Relaxed structures: Cs2TeBr6

Films of Cs2TeBr6 with (111) faces were cut to different thicknesses. Each has the bulk's composition, and bare surfaces. The in-plane lattice was held at the bulk's, and all atoms relaxed.

The (111) surface of Cs2TeBr6 (Fm-3m), 6.3 Å film, relaxed in HSE06 (VASP):
9
Lattice="7.9297 0 0 -3.9649 6.8673 0 0 0 16.1382" pbc="T T F"
Br 3.965 0.075 6.51
Br 2.047 3.396 6.51
Br 5.883 3.396 6.51
Cs 0 0 6.707
Te 3.965 2.289 8.069
Cs 0 4.578 9.432
Br 2.047 1.182 9.628
Br 5.883 1.182 9.628
Br 3.965 4.504 9.628

The (111) surface of Cs2TeBr6 (Fm-3m), 6.3 Å film, relaxed in PBEsol (VASP):
9
Lattice="7.6898 0 0 -3.8449 6.6596 0 0 0 16.1382" pbc="T T F"
Br 3.845 0.001 6.51
Br 1.923 3.329 6.51
Br 5.767 3.329 6.51
Cs 0 0 6.712
Te 3.845 2.22 8.069
Cs 0 4.44 9.426
Br 1.923 1.11 9.628
Br 5.767 1.11 9.628
Br 3.845 4.439 9.628

The (111) surface of Cs2TeBr6 (Fm-3m), 6.3 Å film, relaxed in r2SCAN (VASP):
9
Lattice="7.821 0 0 -3.9105 6.7732 0 0 0 16.1382" pbc="T T F"
Br 3.911 0.028 6.502
Br 1.979 3.373 6.502
Br 5.842 3.373 6.502
Cs 0 0 6.672
Te 3.911 2.258 8.069
Cs 0 4.515 9.467
Br 1.979 1.143 9.636
Br 5.842 1.143 9.636
Br 3.911 4.488 9.636

The (111) surface of Cs2TeBr6 (Fm-3m), 12.6 Å film, relaxed in HSE06 (VASP):
18
Lattice="7.9297 0 0 -3.9649 6.8673 0 0 0 22.4146" pbc="T T F"
Br 3.965 0.064 6.41
Br 2.038 3.402 6.41
Br 5.892 3.402 6.41
Cs 0 0 6.633
Te 3.965 2.289 7.923
Br 2.061 1.19 9.529
Br 5.869 1.19 9.529
Br 3.965 4.487 9.529
Cs 0 4.578 9.603
Cs 3.965 2.289 12.812
Br 0 2.38 12.886
Br -1.904 5.677 12.886
Br 1.904 5.677 12.886
Te 0 4.578 14.491
Cs 0 0 15.781
Br -1.927 3.466 16.005
Br 1.927 3.466 16.005
Br 0 6.803 16.005

The (111) surface of Cs2TeBr6 (Fm-3m), 12.6 Å film, relaxed in PBEsol (VASP):
18
Lattice="7.6898 0 0 -3.8449 6.6596 0 0 0 22.4146" pbc="T T F"
Br -1.908 3.338 6.507
Br 1.908 3.338 6.507
Br 0 6.643 6.507
Cs 0 0 6.729
Te 3.845 2.22 8.017
Br 1.943 1.122 9.628
Br 5.746 1.122 9.628
Cs 0 4.44 9.645
Br 3.845 4.416 9.628
Br 0 2.244 12.787
Cs 3.845 2.22 12.77
Br -1.902 5.538 12.787
Br 1.902 5.538 12.787
Te 0 4.44 14.398
Cs 0 0 15.686
Br 3.845 0.017 15.907
Br 1.937 3.321 15.907
Br 5.753 3.321 15.907

The (111) surface of Cs2TeBr6 (Fm-3m), 12.6 Å film, relaxed in r2SCAN (VASP):
18
Lattice="7.821 0 0 -3.9105 6.7732 0 0 0 22.4146" pbc="T T F"
Br 3.911 0.015 6.44
Br 1.968 3.379 6.44
Br 5.853 3.379 6.44
Cs 0 0 6.632
Te 3.911 2.258 7.963
Br 1.996 1.153 9.578
Br 5.825 1.153 9.578
Cs 0 4.515 9.622
Br 3.911 4.468 9.578
Br 0 2.305 12.836
Cs 3.911 2.258 12.793
Br -1.914 5.621 12.836
Br 1.914 5.621 12.836
Te 0 4.515 14.452
Cs 0 0 15.783
Br -1.942 3.394 15.975
Br 1.942 3.394 15.975
Br 0 6.758 15.975

The (111) surface of Cs2TeBr6 (Fm-3m), 18.8 Å film, relaxed in HSE06 (VASP):
27
Lattice="7.9297 0 0 -3.9649 6.8673 0 0 0 28.6909" pbc="T T F"
Br 3.965 0.067 6.309
Br 2.04 3.4 6.309
Br 5.889 3.4 6.309
Cs 0 0 6.531
Te 3.965 2.289 7.825
Br 2.061 1.19 9.43
Br 5.868 1.19 9.43
Br 3.965 4.487 9.43
Cs 0 4.578 9.496
Cs 3.965 2.289 12.725
Br 0 2.371 12.785
Br -1.912 5.682 12.785
Br 1.912 5.682 12.785
Te 0 4.578 14.345
Br -1.912 3.474 15.906
Br 1.912 3.474 15.906
Br 0 6.786 15.906
Cs 0 0 15.966
Cs 0 4.578 19.195
Br 1.904 1.099 19.261
Br 6.026 1.099 19.261
Br 3.965 4.669 19.261
Te 0 0 20.866
Cs 3.965 2.289 22.16
Br 0 2.222 22.382
Br -2.04 5.756 22.382
Br 2.04 5.756 22.382

The (111) surface of Cs2TeBr6 (Fm-3m), 18.8 Å film, relaxed in PBEsol (VASP):
27
Lattice="7.6898 0 0 -3.8449 6.6596 0 0 0 28.6909" pbc="T T F"
Br -1.908 3.338 6.502
Br 1.908 3.338 6.502
Br 0 6.643 6.502
Cs 0 0 6.723
Te 3.845 2.22 8.012
Br 1.944 1.122 9.624
Br 5.746 1.122 9.624
Cs 0 4.44 9.638
Br 3.845 4.415 9.624
Br 0 2.228 12.782
Cs 3.845 2.22 12.773
Br -1.915 5.546 12.782
Br 1.915 5.546 12.782
Te 0 4.44 14.345
Cs 0 0 15.918
Br -1.915 3.334 15.909
Br 1.915 3.334 15.909
Br 0 6.652 15.909
Br 1.901 1.097 19.067
Br 5.789 1.097 19.067
Cs 0 4.44 19.053
Br 3.845 4.465 19.067
Te 0 0 20.679
Cs 3.845 2.22 21.968
Br 0 2.237 22.189
Br -1.908 5.541 22.189
Br 1.908 5.541 22.189

The (111) surface of Cs2TeBr6 (Fm-3m), 18.8 Å film, relaxed in r2SCAN (VASP):
27
Lattice="7.821 0 0 -3.9105 6.7732 0 0 0 28.6909" pbc="T T F"
Br 3.911 0.016 6.382
Br 1.969 3.378 6.382
Br 5.852 3.378 6.382
Cs 0 0 6.583
Te 3.911 2.258 7.907
Br 1.997 1.153 9.523
Br 5.824 1.153 9.523
Br 3.911 4.467 9.523
Cs 0 4.515 9.558
Cs 3.911 2.258 12.747
Br 0 2.293 12.774
Br -1.925 5.627 12.774
Br 1.925 5.627 12.774
Te 0 4.515 14.345
Cs 0 0 15.944
Br -1.925 3.404 15.917
Br 1.925 3.404 15.917
Br 0 6.738 15.917
Cs 0 4.515 19.133
Br 1.913 1.105 19.168
Br 5.908 1.105 19.168
Br 3.911 4.564 19.168
Te 0 0 20.784
Cs 3.911 2.258 22.108
Br 0 2.242 22.309
Br -1.969 5.652 22.309
Br 1.969 5.652 22.309
